Relaxed structures: HfZrMoS6

The Mo and Hf atoms of HfZrMoS6 were arranged in different patterns on the sites that they share. All patterns used one cell of 18 atoms with 4 of these sites, and the atoms and the lattice relaxed.

HfZrMoS6 (P-31c), spin-polarized, relaxed in rev-vdW-DF2 (VASP) (doubtful: the cells may be in different spin or electronic states, so their differences needn't come from the stated change):
{"group": "P-31c", "cell": {"a": 6.062, "c": 11.543}, "sites": [["Hf", "2d", "1/3", "2/3", 0.75], ["Mo", "2c", "1/3", "2/3", 0.25], ["S", "12i", 0.009, 0.3456, 0.3796], ["Zr", "2a", 0, 0, 0.25]]}

HfZrMoS6 (P-31m), unstable to distortion according to a learned potential, relaxed in rev-vdW-DF2 (VASP):
{"group": "P-31m", "cell": {"a": 6.056, "c": 11.568}, "sites": [["Hf", "2d", "1/3", "2/3", 0.5], ["Mo", "2c", "1/3", "2/3", 0], ["S", "6k", 0, 0.336, 0.6311], ["S", "6k", 0, 0.3453, 0.1269], ["Zr", "1a", 0, 0, 0], ["Zr", "1b", 0, 0, 0.5]]}
